PbCd2Se2Te (Immm)

The starting structure is that of CdSe (Fm-3m), with 1/3 of the Se replaced by Te and 1/3 of the Cd replaced by Pb in one ordered arrangement.

How was it computed?
r2SCAN: meta-GGA DFT (VASP), gave the structure
PBEsol: plane-wave DFT (GPAW), relaxed for itself
PET-OMAD-S: machine-learned potential, relaxed for itself

Computing times, on virtual CPUs of a shared Intel Xeon server
Method | k-points | One run
r2SCAN (VASP) | 9×9×9 | not given
r2SCAN (GPAW) | 9×9×9 | 9.7 min on 6 CPUs
PBEsol (GPAW) | 9×9×9 | 3 min on 6 CPUs
TM (VASP) | 9×9×9 | not given
HSE06 (VASP) | 5×5×5 | not given
PET-OMAD-S | n/a | under 1 s on 1 CPU
One run is the wall time to compute the 6-atom cell from scratch, at fixed geometry with those k-points, plus any analysis of its bands, orbitals and charges, which differs between methods.

A machine-learned potential finds that this structure, once disturbed, distorts and gains at least 36 meV per atom.

Where are the atoms?
data_PbCd2Se2Te
_symmetry_space_group_name_H-M 'Immm'
_symmetry_Int_Tables_number 71
_cell_length_a 4.173
_cell_length_b 6.218
_cell_length_c 12.533
_cell_angle_alpha 90
_cell_angle_beta 90
_cell_angle_gamma 90
loop_
_atom_site_label
_atom_site_fract_x
_atom_site_fract_y
_atom_site_fract_z
Se1 0.5 0 0.1781
Cd1 0 0 0.3235
Te1 0 0.5 0
Pb1 0 0 0

Cd has 4 Se at 2.77 to 3.11 and 2 Te at 3.04 Å.

What is known of its stability?
At 0 K, PET-OMAD-S finds it unstable, with imaginary vibration at the zone centre (down to 67i cm⁻¹).

What does the calculation predict?
Property | Method and value
Formation energy (eV/atom) | r2SCAN gives −0.550, PBEsol gives −0.393, PET-OMAD-S gives −0.395
Volume per atom (Å³) | r2SCAN gives 27.10, PBEsol gives 25.91, PET-OMAD-S gives 26.09

It has no band gap in r2SCAN.